Fe4As6BiP (Cm)

This crystal was built from Ru2As3P (Pm) by replacing 50% of the P by Bi in an ordered pattern, then replacing Ru by Fe.

Method
We optimised the atoms and lattice with plane-wave r2SCAN in our DFT code, keeping the symmetry. We then ran the hybrid HSE06 (VASP) and PBEsol+SOC (VASP) on the result. For comparison we relaxed it with PBEsol (our DFT code).

Computing times, on virtual CPUs of a shared AMD EPYC server
Method | k-points | One run
r2SCAN (our DFT code) | 5×5×5 | 2.3 min on 1 CPU
PBEsol (our DFT code) | 5×5×5 | 77 s on 1 CPU
PBEsol+SOC (VASP) | 5×5×5 | not given
mBJ (VASP) | 5×5×5 | not given
HSE06 (VASP) | 3×3×3 | not given
HSEsol (VASP) | 3×3×3 | not given
One run is the wall time to compute the 12-atom cell from scratch, at fixed geometry with those k-points, plus any analysis of its bands, orbitals and charges, which differs between methods.

The properties listed below are for a state with no moment on Fe. The formation energy's elemental references include orthorhombic P.

Structure
The crystal is monoclinic (Cm). Its primitive cell in extended XYZ format, in Å:
12
Lattice="0 -5.8191 0 5.3097 -2.9096 0.0701 -0.0195 2.9096 6.0495" pbc="T T T"
Bi 3.596 -4.364 5.27
P 3.736 -1.455 5.329
As 4.422 -5.818 2.28
As 4.422 -2.91 2.28
As 1.009 0.016 3.888
As 1.009 -2.925 3.888
As 1.816 -4.364 0.781
As 1.691 -1.455 1.042
Fe 0.119 -0.075 0.051
Fe 0.119 -2.835 0.051
Fe 2.666 -4.364 2.951
Fe 2.743 -1.455 3.162

Properties
Property | Method and value
Band gap (eV) | r2SCAN gives 0.29, HSE06 gives 1.01, PBEsol gives 0.08, PBEsol+SOC gives 0.06
Formation energy (eV/atom) | r2SCAN gives −0.029, PBEsol gives −0.253
Volume per atom (Å³) | r2SCAN gives 15.58, PBEsol gives 15.20
Bulk modulus (GPa) | PBEsol gives 150
Shear modulus (GPa) | PBEsol gives 112
Debye temperature from elasticity (K) | PBEsol gives 486
Highest TO phonon at Γ (cm⁻¹) | r2SCAN gives 348, PBEsol gives 349

The machine-learned potential MACE-MPA-0 disagrees on the bulk modulus, giving 110 GPa.

Stability
At 0 K, r2SCAN finds no imaginary vibration at the zone centre.